Computed properties of Al4NPAs2 (I-4)

Al4NPAs2 was modelled from In4NPAs2 (I-4; itself made from InAs by substitution) by replacing In by Al.

Structure relaxed by r2SCAN in the program VASP. Also run on that structure: the hybrid HSE06 (VASP). Relaxed separately: PBEsol (Quantum ESPRESSO) and the machine-learned potential MACE-MPA-0+D3(BJ).

Computing times, on virtual CPUs of a shared server
Method | k-points | One run
r2SCAN (VASP) | 6×6×6 | not given
r2SCAN (GPAW) | 6×6×6 | 9.8 min on 8 CPUs
PBEsol (Quantum ESPRESSO) | 6×6×6 | not given
LAK (VASP) | 6×6×6 | not given
HSE06 (VASP) | 3×3×3 | not given
MACE-MPA-0+D3(BJ) | n/a | under 1 s on 1 CPU
One run is the wall time to compute the 8-atom cell from scratch, at fixed geometry with those k-points, plus any analysis of its bands, orbitals and charges, which differs between methods.

The formation energy's elemental references include orthorhombic P.

data_Al4NPAs2
_symmetry_space_group_name_H-M 'I-4'
_symmetry_Int_Tables_number 82
_cell_length_a 5.305
_cell_length_b 5.305
_cell_length_c 10.404
_cell_angle_alpha 90
_cell_angle_beta 90
_cell_angle_gamma 90
loop_
_atom_site_label
_atom_site_fract_x
_atom_site_fract_y
_atom_site_fract_z
N1 0 0 0.5
P1 0 0.5 0.25
As1 0 0 0
As2 0.5 0 0.25
Al1 0.2031 0.2145 0.3881

Al has 2 As at 2.42 to 2.48, 1 N at 1.95 and 1 P at 2.35 Å.

At 0 K, MACE-MPA-0+D3(BJ) finds no imaginary vibration in a supercell of 64 atoms.

Property | Method and value
Band gap (eV) | r2SCAN gives 1.29, HSE06 gives 1.62, PBEsol gives 0.79
Formation energy (eV/atom) | r2SCAN gives −0.775, PBEsol gives −0.613, MACE-MPA-0+D3(BJ) gives −0.624
Volume per atom (Å³) | r2SCAN gives 18.30, PBEsol gives 18.31, MACE-MPA-0+D3(BJ) gives 18.19
Bulk modulus (GPa) | MACE-MPA-0+D3(BJ) gives 109
Harmonic-mean electron mass (m_e) | r2SCAN gives 0.241

In r2SCAN the gap is nearly direct; the valence edge is mainly As p. The tight-binding model GFN1-xTB disagrees on the bulk modulus, giving 74 GPa.